Relaxed structures: Sc2LuAlO6

Hydrostatic pressure was applied to Sc2LuAlO6. The atoms and the lattice relaxed at each pressure.

Sc2LuAlO6 (P-6m2), unstable to distortion according to a learned potential, relaxed in r2SCAN (our DFT code):
{"group": "P-6m2", "cell": {"a": 3.422, "c": 11.778}, "sites": [["Al", "1a", 0, 0, 0], ["Lu", "1d", "1/3", "2/3", 0.5], ["O", "1e", "2/3", "1/3", 0], ["O", "1f", "2/3", "1/3", 0.5], ["O", "2g", 0, 0, 0.1527], ["O", "2h", "1/3", "2/3", 0.3115], ["Sc", "2i", "2/3", "1/3", 0.229]]}

Sc2LuAlO6 (P-6m2), unstable to distortion according to a learned potential, relaxed in LAK (VASP):
{"group": "P-6m2", "cell": {"a": 3.46, "c": 11.862}, "sites": [["Al", "1a", 0, 0, 0], ["Lu", "1d", "1/3", "2/3", 0.5], ["O", "1e", "2/3", "1/3", 0], ["O", "1f", "2/3", "1/3", 0.5], ["O", "2g", 0, 0, 0.1517], ["O", "2h", "1/3", "2/3", 0.3107], ["Sc", "2i", "2/3", "1/3", 0.2281]]}

Sc2LuAlO6 (P-6m2), at 1.5 GPa, relaxed in r2SCAN (our DFT code):
{"group": "P-6m2", "cell": {"a": 3.414, "c": 11.738}, "sites": [["Al", "1a", 0, 0, 0], ["Lu", "1d", "1/3", "2/3", 0.5], ["O", "1e", "2/3", "1/3", 0], ["O", "1f", "2/3", "1/3", 0.5], ["O", "2g", 0, 0, 0.1529], ["O", "2h", "1/3", "2/3", 0.3115], ["Sc", "2i", "2/3", "1/3", 0.2291]]}

Sc2LuAlO6 (P-6m2), at 1.5 GPa, relaxed in PBEsol (our DFT code):
{"group": "P-6m2", "cell": {"a": 3.407, "c": 11.681}, "sites": [["Al", "1a", 0, 0, 0], ["Lu", "1d", "1/3", "2/3", 0.5], ["O", "1e", "2/3", "1/3", 0], ["O", "1f", "2/3", "1/3", 0.5], ["O", "2g", 0, 0, 0.1541], ["O", "2h", "1/3", "2/3", 0.3116], ["Sc", "2i", "2/3", "1/3", 0.2298]]}

Sc2LuAlO6 (P-6m2), at 1.5 GPa, relaxed in LAK (VASP):
{"group": "P-6m2", "cell": {"a": 3.451, "c": 11.821}, "sites": [["Al", "1a", 0, 0, 0], ["Lu", "1d", "1/3", "2/3", 0.5], ["O", "1e", "2/3", "1/3", 0], ["O", "1f", "2/3", "1/3", 0.5], ["O", "2g", 0, 0, 0.1518], ["O", "2h", "1/3", "2/3", 0.3107], ["Sc", "2i", "2/3", "1/3", 0.2282]]}

Sc2LuAlO6 (P-6m2), at 3 GPa, relaxed in r2SCAN (our DFT code):
{"group": "P-6m2", "cell": {"a": 3.406, "c": 11.698}, "sites": [["Al", "1a", 0, 0, 0], ["Lu", "1d", "1/3", "2/3", 0.5], ["O", "1e", "2/3", "1/3", 0], ["O", "1f", "2/3", "1/3", 0.5], ["O", "2g", 0, 0, 0.153], ["O", "2h", "1/3", "2/3", 0.3115], ["Sc", "2i", "2/3", "1/3", 0.2293]]}

Sc2LuAlO6 (P-6m2), at 3 GPa, relaxed in PBEsol (our DFT code):
{"group": "P-6m2", "cell": {"a": 3.399, "c": 11.639}, "sites": [["Al", "1a", 0, 0, 0], ["Lu", "1d", "1/3", "2/3", 0.5], ["O", "1e", "2/3", "1/3", 0], ["O", "1f", "2/3", "1/3", 0.5], ["O", "2g", 0, 0, 0.1543], ["O", "2h", "1/3", "2/3", 0.3116], ["Sc", "2i", "2/3", "1/3", 0.23]]}

Sc2LuAlO6 (P-6m2), at 3 GPa, relaxed in LAK (VASP):
{"group": "P-6m2", "cell": {"a": 3.442, "c": 11.784}, "sites": [["Al", "1a", 0, 0, 0], ["Lu", "1d", "1/3", "2/3", 0.5], ["O", "1e", "2/3", "1/3", 0], ["O", "1f", "2/3", "1/3", 0.5], ["O", "2g", 0, 0, 0.152], ["O", "2h", "1/3", "2/3", 0.3108], ["Sc", "2i", "2/3", "1/3", 0.2283]]}

Sc2LuAlO6 (P-6m2), at 6 GPa, relaxed in r2SCAN (our DFT code):
{"group": "P-6m2", "cell": {"a": 3.391, "c": 11.623}, "sites": [["Al", "1a", 0, 0, 0], ["Lu", "1d", "1/3", "2/3", 0.5], ["O", "1e", "2/3", "1/3", 0], ["O", "1f", "2/3", "1/3", 0.5], ["O", "2g", 0, 0, 0.1534], ["O", "2h", "1/3", "2/3", 0.3116], ["Sc", "2i", "2/3", "1/3", 0.2296]]}

Sc2LuAlO6 (P-6m2), at 6 GPa, relaxed in PBEsol (our DFT code):
{"group": "P-6m2", "cell": {"a": 3.384, "c": 11.561}, "sites": [["Al", "1a", 0, 0, 0], ["Lu", "1d", "1/3", "2/3", 0.5], ["O", "1e", "2/3", "1/3", 0], ["O", "1f", "2/3", "1/3", 0.5], ["O", "2g", 0, 0, 0.1546], ["O", "2h", "1/3", "2/3", 0.3116], ["Sc", "2i", "2/3", "1/3", 0.2302]]}

Sc2LuAlO6 (P-6m2), at 6 GPa, relaxed in LAK (VASP):
{"group": "P-6m2", "cell": {"a": 3.427, "c": 11.713}, "sites": [["Al", "1a", 0, 0, 0], ["Lu", "1d", "1/3", "2/3", 0.5], ["O", "1e", "2/3", "1/3", 0], ["O", "1f", "2/3", "1/3", 0.5], ["O", "2g", 0, 0, 0.1523], ["O", "2h", "1/3", "2/3", 0.3109], ["Sc", "2i", "2/3", "1/3", 0.2285]]}
